Crystal record: ZrScHg6 (P-6m2)

This crystal was derived from ThHg3 (P63/mmc) by replacing Th by Sc, then replacing 50% of the Sc by Zr in an ordered pattern.

We optimised the atoms and lattice with plane-wave r2SCAN in our DFT code, keeping the symmetry. For comparison we relaxed it with PBEsol (our DFT code) and the machine-learned potential PET-OMat-S.

Computing times, on virtual CPUs of a shared Intel Xeon (Granite Rapids) server
Method | k-points | One run
r2SCAN (our DFT code) | 7×7×9 | 4.9 min on 1 CPU
PBEsol (our DFT code) | 7×7×9 | 2 min on 1 CPU
revTPSS (VASP) | 7×7×9 | not given
PET-OMat-S | n/a | under 1 s on 1 CPU
One run is the wall time to compute the 8-atom cell from scratch, at fixed geometry with those k-points, plus any analysis of its bands, orbitals and charges, which differs between methods.

r2SCAN: This metal's shear constants change too much with the k-mesh or smearing to give. The density of states is a broadened average over interpolated bands, and can be 20% or more from the value at the Fermi level itself.

The crystal is hexagonal (P-6m2). Its primitive cell in extended XYZ format, in Å:
8
Lattice="6.3816 0 0 -3.1908 5.5267 0 0 0 4.8397" pbc="T T T"
Hg 3.191 3.65 1.21
Hg -1.572 4.592 3.63
Hg 1.572 4.592 3.63
Hg 1.625 0.938 1.21
Hg 4.757 0.938 1.21
Hg 0 1.869 3.63
Zr 0 3.684 1.21
Sc 3.191 1.842 3.63

At 0 K, PBEsol finds no imaginary vibration at the zone centre, though PET-OMat-S finds a vibration that is very soft or unstable.

Property | Method and value
Formation energy (eV/atom) | r2SCAN gives −0.198, PBEsol gives −0.286, PET-OMat-S gives −0.144
Volume per atom (Å³) | r2SCAN gives 21.34, PBEsol gives 20.65, PET-OMat-S gives 21.98
Bulk modulus (GPa) | r2SCAN gives 85, PBEsol gives 93, PET-OMat-S gives 73
Density of states within 0.4 eV of E_F (states/eV per atom) | r2SCAN gives 0.52, PBEsol gives 0.53
Shear modulus (GPa) | PET-OMat-S gives 18
Debye temperature from elasticity (K) | PET-OMat-S gives 142

It has no band gap in r2SCAN, and the states at the Fermi level are mainly Zr d and Sc d. Local-orbital PBEsol in the program SIESTA disagrees on the Debye temperature from elasticity, giving 223 K.